Relaxed structures: GaBP2

In GaBP2, one Ga atom in 7 was replaced by Al, In or Pb. All runs used one cell of 28 atoms, in which the atoms and the lattice relaxed.

GaBP2 (R3m), relaxed in LDA (VASP):
{"group": "R3m", "cell": {"a": 3.488, "c": 17.468}, "sites": [["B", "3a", 0, 0, 0.0015], ["Ga", "3a", 0, 0, 0.5015], ["P", "3a", 0, 0, 0.1129], ["P", "3a", 0, 0, 0.6341]]}

Al substituting for Ga in GaBP2 (R3m), 1 in 7, relaxed in LDA (VASP):
{"group": "R3", "cell": {"a": 9.226, "c": 17.514}, "sites": [["Al", "3a", 0, 0, 0.7878], ["B", "3a", 0, 0, 0.2873], ["B", "9b", 0.0479, 0.8092, 0.9545], ["B", "9b", 0.1424, 0.4281, 0.2867], ["Ga", "9b", 0.0486, 0.81, 0.454], ["Ga", "9b", 0.1429, 0.4282, 0.7871], ["P", "3a", 0, 0, 0.3987], ["P", "3a", 0, 0, 0.9213], ["P", "9b", 0.0477, 0.8094, 0.5863], ["P", "9b", 0.0481, 0.8093, 0.0656], ["P", "9b", 0.143, 0.4286, 0.9196], ["P", "9b", 0.143, 0.429, 0.3978]]}

In substituting for Ga in GaBP2 (R3m), 1 in 7, relaxed in LDA (VASP):
{"group": "R3", "cell": {"a": 9.279, "c": 17.629}, "sites": [["B", "3a", 0, 0, 0.5726], ["B", "9b", 0.0474, 0.8086, 0.2417], ["B", "9b", 0.1414, 0.4261, 0.5714], ["Ga", "9b", 0.0464, 0.8104, 0.7399], ["Ga", "9b", 0.1424, 0.4305, 0.0723], ["In", "3a", 0, 0, 0.0758], ["P", "3a", 0, 0, 0.2133], ["P", "3a", 0, 0, 0.6838], ["P", "9b", 0.0451, 0.8064, 0.3521], ["P", "9b", 0.0487, 0.8099, 0.872], ["P", "9b", 0.1336, 0.4162, 0.6811], ["P", "9b", 0.1436, 0.4283, 0.2044]]}

Pb substituting for Ga in GaBP2 (R3m), 1 in 7, relaxed in LDA (VASP):
{"group": "R3", "cell": {"a": 9.254, "c": 17.784}, "sites": [["B", "3a", 0, 0, 0.2867], ["B", "9b", 0.0476, 0.8075, 0.9564], ["B", "9b", 0.1417, 0.4265, 0.2848], ["Ga", "9b", 0.0446, 0.8104, 0.4551], ["Ga", "9b", 0.1441, 0.4326, 0.7874], ["P", "3a", 0, 0, 0.3972], ["P", "3a", 0, 0, 0.9332], ["P", "9b", 0.0449, 0.8058, 0.0659], ["P", "9b", 0.049, 0.8101, 0.5862], ["P", "9b", 0.1275, 0.4085, 0.3931], ["P", "9b", 0.1438, 0.4284, 0.9186], ["Pb", "3a", 0, 0, 0.7905]]}
